Relaxed structures from a DFT study of Mg on Al's site in AlAs (F-43m)

They can include metastable forms and reference structures, such as a clean host or a free molecule. Learned potentials proposed many of the starting structures, and made any amorphous part.

A periodic cell (Al26As27Mg, charge -1), relaxed in r2SCAN:
54
Lattice="-8.5181 0 8.5181 0 8.5181 8.5181 -8.5181 8.5181 0" pbc="T T T"
Mg -8.516 8.512 0.004
As -7.101 7.101 4.247
As -9.942 9.943 4.249
As -4.258 4.268 4.258
Al -5.682 5.69 5.681
Al -8.52 8.522 5.669
Al -11.353 11.362 5.682
As -7.095 4.253 7.095
As -9.938 7.097 7.096
As -4.249 7.1 7.102
As -12.786 9.943 7.092
As -7.097 9.94 7.099
As -9.938 12.793 7.099
Al -8.518 5.669 8.518
Al -11.366 8.521 8.514
Al -5.668 8.521 8.522
Al -14.201 11.354 8.541
Al -8.518 11.369 8.518
Al -11.357 14.199 8.549
As -9.94 4.253 9.943
As -12.787 7.102 9.935
As -7.097 7.098 9.939
As -9.938 9.939 9.938
As -4.249 9.942 9.945
As -12.78 12.771 9.932
As -7.098 12.793 9.937
As -15.577 9.983 9.978
As -9.984 15.577 9.983
Al -11.353 5.692 11.354
Al -14.202 8.548 11.351
Al -8.516 8.521 11.367
Al -17.01 11.355 11.354
Al -11.364 11.358 11.365
Al -5.682 11.362 11.354
Al -14.195 14.187 11.36
Al -8.548 14.199 11.355
Al -11.359 17.01 11.36
As -9.935 7.101 12.79
As -12.775 9.927 12.779
As -7.093 9.941 12.786
As -15.622 12.773 12.777
As -9.93 12.77 12.78
As -12.777 15.613 12.777
Al -11.35 8.547 14.206
Al -14.188 11.359 14.191
Al -8.542 11.352 14.203
Al -17.006 14.201 14.199
Al -11.358 14.185 14.194
Al -14.194 17.01 14.195
As -9.975 9.98 15.58
As -12.772 12.771 15.624
As -15.571 15.578 15.572
Al -11.351 11.353 17.014
Al -14.196 14.201 17.006

A periodic cell (Al63As64Mg, charge -1), relaxed in r2SCAN:
128
Lattice="-11.3574 0 11.3574 0 11.3574 11.3574 -11.3574 11.3574 0" pbc="T T T"
As -4.259 4.261 4.259
As -7.1 7.102 4.258
As -9.939 9.938 4.25
As -12.78 12.78 4.251
Al -5.679 5.682 5.679
Al -8.524 8.524 5.674
Al -11.359 11.357 5.665
Al -14.192 14.193 5.675
As -7.098 4.262 7.098
As -9.937 7.097 7.095
As -4.258 7.102 7.099
As -12.776 9.94 7.096
As -7.096 9.938 7.096
As -15.619 12.779 7.096
As -9.941 12.776 7.097
As -12.778 15.621 7.096
Al -8.523 5.676 8.523
Al -11.359 8.515 8.515
Al -5.674 8.524 8.524
Al -14.2 11.356 8.515
Al -8.515 11.358 8.515
Al -17.04 14.193 8.522
Al -11.356 14.2 8.515
Al -14.191 17.042 8.523
As -9.936 4.253 9.936
As -12.775 7.096 9.94
As -7.096 7.097 9.937
As -15.618 9.94 9.938
As -9.937 9.937 9.937
As -4.251 9.937 9.939
As -18.464 12.78 9.935
As -12.778 12.779 9.937
As -7.096 12.775 9.941
As -15.619 15.621 9.937
As -9.94 15.619 9.94
As -12.778 18.466 9.937
Al -11.357 5.665 11.358
Al -14.199 8.515 11.356
Al -8.515 8.515 11.359
Al -17.049 11.357 11.356
Al -11.357 11.357 11.358
Al -5.665 11.357 11.36
Al -19.873 14.199 11.383
Al -14.2 14.2 11.358
Al -8.515 14.199 11.357
Al -17.037 17.035 11.364
Al -11.357 17.049 11.358
Al -14.201 19.871 11.387
Mg -11.357 22.71 11.358
As -12.779 4.253 12.779
As -15.619 7.098 12.778
As -9.939 7.097 12.776
As -18.464 9.938 12.776
As -12.778 9.937 12.778
As -7.096 9.94 12.777
As -21.243 12.832 12.829
As -15.618 12.776 12.774
As -9.937 12.779 12.778
As -4.251 12.779 12.781
As -18.445 15.627 12.777
As -12.775 15.619 12.775
As -7.096 15.621 12.778
As -15.63 18.443 12.778
As -9.937 18.466 12.777
As -12.832 21.243 12.832
Al -14.192 5.676 14.192
Al -17.041 8.525 14.191
Al -11.356 8.515 14.2
Al -19.874 11.384 14.198
Al -14.199 11.358 14.2
Al -8.515 11.356 14.2
Al -22.689 14.199 14.2
Al -17.038 14.196 14.198
Al -11.358 14.199 14.2
Al -5.675 14.193 14.193
Al -19.874 17.032 14.198
Al -14.198 17.036 14.199
Al -8.524 17.042 14.191
Al -17.035 19.871 14.199
Al -11.386 19.872 14.2
Al -14.201 22.686 14.202
As -12.778 7.097 15.62
As -15.619 9.939 15.619
As -9.938 9.94 15.619
As -18.445 12.777 15.627
As -12.774 12.775 15.619
As -7.096 12.779 15.619
As -21.295 15.627 15.627
As -15.616 15.614 15.617
As -9.937 15.621 15.619
As -12.778 18.443 15.629
As -18.456 18.454 15.617
As -15.629 21.294 15.629
Al -14.191 8.524 17.041
Al -17.036 11.365 17.037
Al -11.356 11.357 17.05
Al -19.874 14.196 17.034
Al -14.197 14.195 17.04
Al -8.522 14.193 17.04
Al -22.708 17.035 17.036
Al -17.036 17.032 17.037
Al -11.365 17.034 17.037
Al -19.873 19.871 17.038
Al -14.198 19.871 17.035
Al -17.036 22.708 17.036
As -15.627 12.776 18.446
As -12.777 15.627 18.446
As -21.294 18.443 18.443
As -18.443 21.294 18.443
As -12.776 9.938 18.465
As -9.935 12.779 18.464
As -18.456 15.614 18.457
As -15.616 18.454 18.457
Al -14.198 11.383 19.875
Al -17.033 14.196 19.875
Al -11.383 14.198 19.874
Al -19.873 17.036 19.874
Al -14.197 17.031 19.875
Al -22.686 19.871 19.872
Al -17.037 19.871 19.874
Al -19.87 22.687 19.871
As -12.829 12.831 21.244
As -21.24 21.243 21.24
As -15.627 15.627 21.296
As -18.442 18.443 21.295
Al -14.199 14.198 22.69
Al -17.035 17.035 22.708
Al -19.872 19.872 22.686

A periodic cell (Al26As27Mg, charge -1), relaxed in HSE06:
54
Lattice="-8.5181 0 8.5181 0 8.5181 8.5181 -8.5181 8.5181 0" pbc="T T T"
Mg -8.516 8.512 0.004
As -7.101 7.101 4.247
As -9.942 9.943 4.249
As -4.258 4.268 4.258
Al -5.682 5.69 5.681
Al -8.52 8.522 5.669
Al -11.353 11.362 5.682
As -7.095 4.253 7.095
As -9.938 7.097 7.096
As -4.249 7.1 7.102
As -12.786 9.943 7.092
As -7.097 9.94 7.099
As -9.938 12.793 7.099
Al -8.518 5.669 8.518
Al -11.366 8.521 8.514
Al -5.668 8.521 8.522
Al -14.201 11.354 8.541
Al -8.518 11.369 8.518
Al -11.357 14.199 8.549
As -9.94 4.253 9.943
As -12.787 7.102 9.935
As -7.097 7.098 9.939
As -9.938 9.939 9.938
As -4.249 9.942 9.945
As -12.78 12.771 9.932
As -7.098 12.793 9.937
As -15.577 9.983 9.978
As -9.984 15.577 9.983
Al -11.353 5.692 11.354
Al -14.202 8.548 11.351
Al -8.516 8.521 11.367
Al -17.01 11.355 11.354
Al -11.364 11.358 11.365
Al -5.682 11.362 11.354
Al -14.195 14.187 11.36
Al -8.548 14.199 11.355
Al -11.359 17.01 11.36
As -9.935 7.101 12.79
As -12.775 9.927 12.779
As -7.093 9.941 12.786
As -15.622 12.773 12.777
As -9.93 12.77 12.78
As -12.777 15.613 12.777
Al -11.35 8.547 14.206
Al -14.188 11.359 14.191
Al -8.542 11.352 14.203
Al -17.006 14.201 14.199
Al -11.358 14.185 14.194
Al -14.194 17.01 14.195
As -9.975 9.98 15.58
As -12.772 12.771 15.624
As -15.571 15.578 15.572
Al -11.351 11.353 17.014
Al -14.196 14.201 17.006

A periodic cell (Al26As27Mg, net moment 1 μB), relaxed in HSE06:
54
Lattice="-8.5181 0 8.5181 0 8.5181 8.5181 -8.5181 8.5181 0" pbc="T T T"
Al -2.838 0.044 2.832
Al -5.68 2.845 2.85
Al -8.51 5.66 2.86
As -4.256 4.271 4.261
As -7.094 7.1 4.258
As -9.931 9.953 4.26
Al -5.685 0.018 5.681
Al -2.849 2.838 5.68
Al -11.346 5.681 5.681
Al -5.693 5.669 5.685
Al -8.511 8.52 5.673
As -7.107 4.244 7.105
As -9.931 7.109 7.096
As -4.258 7.095 7.083
As -12.785 9.941 7.109
As -7.093 9.948 7.095
As -9.942 12.782 7.087
Mg -8.512 0.005 8.51
Al -14.175 5.667 8.518
Al -8.516 5.677 8.516
Al -2.863 5.661 8.508
Al -11.359 8.514 8.52
Al -5.669 8.516 8.505
Al -14.203 11.357 8.55
Al -8.522 11.361 8.51
As -9.934 4.259 9.933
As -12.783 7.108 9.943
As -7.099 7.115 9.927
As -9.933 9.94 9.933
As -4.268 9.957 9.929
As -12.784 12.772 9.938
As -7.097 12.774 9.936
As -15.579 9.973 9.996
As -10.021 15.514 10.021
Al -11.353 5.682 11.348
Al -5.681 5.688 11.341
Al -14.194 8.541 11.365
Al -8.527 8.509 11.362
Al -17.014 11.368 11.355
Al -11.357 11.355 11.357
As -9.95 7.099 12.781
As -12.776 9.939 12.775
As -7.11 9.94 12.775
As -15.607 12.778 12.764
As -9.938 12.767 12.786
As -12.774 15.618 12.774
Al -8.513 5.668 14.172
Al -11.359 8.542 14.195
Al -8.546 11.344 14.209
Al -14.186 11.362 14.19
As -9.991 9.969 15.583
As -12.769 12.78 15.613
As -15.556 15.524 15.557
Al -11.351 11.365 17.013

A periodic cell (Al26As27Mg, charge -1), relaxed in DD-RSH-CAM:
54
Lattice="-8.5181 0 8.5181 0 8.5181 8.5181 -8.5181 8.5181 0" pbc="T T T"
Mg -8.516 8.512 0.004
As -7.101 7.101 4.247
As -9.942 9.943 4.249
As -4.258 4.268 4.258
Al -5.682 5.69 5.681
Al -8.52 8.522 5.669
Al -11.353 11.362 5.682
As -7.095 4.253 7.095
As -9.938 7.097 7.096
As -4.249 7.1 7.102
As -12.786 9.943 7.092
As -7.097 9.94 7.099
As -9.938 12.793 7.099
Al -8.518 5.669 8.518
Al -11.366 8.521 8.514
Al -5.668 8.521 8.522
Al -14.201 11.354 8.541
Al -8.518 11.369 8.518
Al -11.357 14.199 8.549
As -9.94 4.253 9.943
As -12.787 7.102 9.935
As -7.097 7.098 9.939
As -9.938 9.939 9.938
As -4.249 9.942 9.945
As -12.78 12.771 9.932
As -7.098 12.793 9.937
As -15.577 9.983 9.978
As -9.984 15.577 9.983
Al -11.353 5.692 11.354
Al -14.202 8.548 11.351
Al -8.516 8.521 11.367
Al -17.01 11.355 11.354
Al -11.364 11.358 11.365
Al -5.682 11.362 11.354
Al -14.195 14.187 11.36
Al -8.548 14.199 11.355
Al -11.359 17.01 11.36
As -9.935 7.101 12.79
As -12.775 9.927 12.779
As -7.093 9.941 12.786
As -15.622 12.773 12.777
As -9.93 12.77 12.78
As -12.777 15.613 12.777
Al -11.35 8.547 14.206
Al -14.188 11.359 14.191
Al -8.542 11.352 14.203
Al -17.006 14.201 14.199
Al -11.358 14.185 14.194
Al -14.194 17.01 14.195
As -9.975 9.98 15.58
As -12.772 12.771 15.624
As -15.571 15.578 15.572
Al -11.351 11.353 17.014
Al -14.196 14.201 17.006

A periodic cell (Al26As27Mg, net moment 1 μB), relaxed in DD-RSH-CAM:
54
Lattice="-8.5181 0 8.5181 0 8.5181 8.5181 -8.5181 8.5181 0" pbc="T T T"
Al -2.837 0.042 2.831
Al -5.68 2.845 2.85
Al -8.511 5.661 2.858
As -4.256 4.271 4.261
As -7.095 7.1 4.258
As -9.932 9.953 4.26
Al -5.685 0.018 5.681
Al -2.849 2.838 5.68
Al -11.346 5.682 5.68
Al -5.693 5.669 5.685
Al -8.511 8.521 5.673
As -7.108 4.243 7.105
As -9.931 7.109 7.096
As -4.258 7.094 7.082
As -12.785 9.941 7.11
As -7.093 9.948 7.095
As -9.942 12.782 7.086
Al -14.176 5.667 8.518
Al -8.516 5.677 8.516
Al -2.862 5.662 8.51
Al -11.359 8.514 8.52
Al -5.668 8.516 8.505
Al -14.203 11.357 8.55
Al -8.522 11.362 8.51
As -9.934 4.259 9.933
As -12.783 7.108 9.943
As -7.099 7.116 9.927
As -9.933 9.94 9.932
As -4.268 9.957 9.93
As -12.785 12.772 9.938
As -7.097 12.774 9.936
As -15.581 9.97 9.994
As -10.017 15.518 10.017
Al -11.353 5.682 11.347
Al -5.68 5.689 11.341
Al -14.195 8.541 11.365
Al -8.528 8.509 11.362
Al -17.014 11.368 11.355
Al -11.357 11.355 11.357
As -9.95 7.099 12.781
As -12.776 9.939 12.776
As -7.11 9.94 12.774
As -15.607 12.778 12.764
As -9.938 12.767 12.787
As -12.774 15.619 12.774
Al -8.513 5.668 14.173
Al -11.359 8.542 14.196
Al -8.546 11.344 14.209
Al -14.186 11.362 14.19
As -9.988 9.966 15.585
As -12.769 12.78 15.613
As -15.557 15.526 15.558
Mg -8.515 8.518 17.031
Al -11.351 11.364 17.013
